Relaxed structures: HfSbCl

Sheets with different numbers of (0001) layers were taken from layered HfSbCl, stacked as in the bulk. Indices refer to the conventional cell of the ordered crystal (P3m1). Each sheet stands free in vacuum, and its atoms and in-plane lattice relaxed.

HfSbCl (P3m1), relaxed in PBE+D3(BJ) (VASP):
{"group": "P3m1", "cell": {"a": 3.257, "c": 7.54}, "sites": [["Cl", "1a", 0, 0, 0.7386], ["Hf", "1b", "1/3", "2/3", 0.9727], ["Sb", "1c", "2/3", "1/3", 0.2888]]}

A sheet of HfSbCl (P3m1), 1 layer, relaxed in PBE+D3(BJ) (VASP):
3
Lattice="3.2573 0 0 -1.6286 2.8209 0 0 0 17.1548" pbc="T T F"
Sb 0 1.881 6.491
Hf 1.629 0.94 8.885
Cl 0 0 10.666

A sheet of HfSbCl (P3m1), 2 layers, relaxed in PBE+D3(BJ) (VASP):
6
Lattice="3.257 0 0 -1.6285 2.8206 0 0 0 24.7089" pbc="T T F"
Sb 0 1.88 6.485
Hf 1.628 0.94 8.876
Cl 0 0 10.643
Sb 0 1.88 14.062
Hf 1.628 0.94 16.45
Cl 0 0 18.231

A sheet of HfSbCl (P3m1), 3 layers, relaxed in PBE+D3(BJ) (VASP):
9
Lattice="3.2569 0 0 -1.6284 2.8206 0 0 0 32.2631" pbc="T T F"
Sb 0 1.88 6.485
Hf 1.628 0.94 8.877
Cl 0 0 10.644
Sb 0 1.88 14.054
Hf 1.628 0.94 16.438
Cl 0 0 18.204
Sb 0 1.88 21.618
Hf 1.628 0.94 24.007
Cl 0 0 25.787
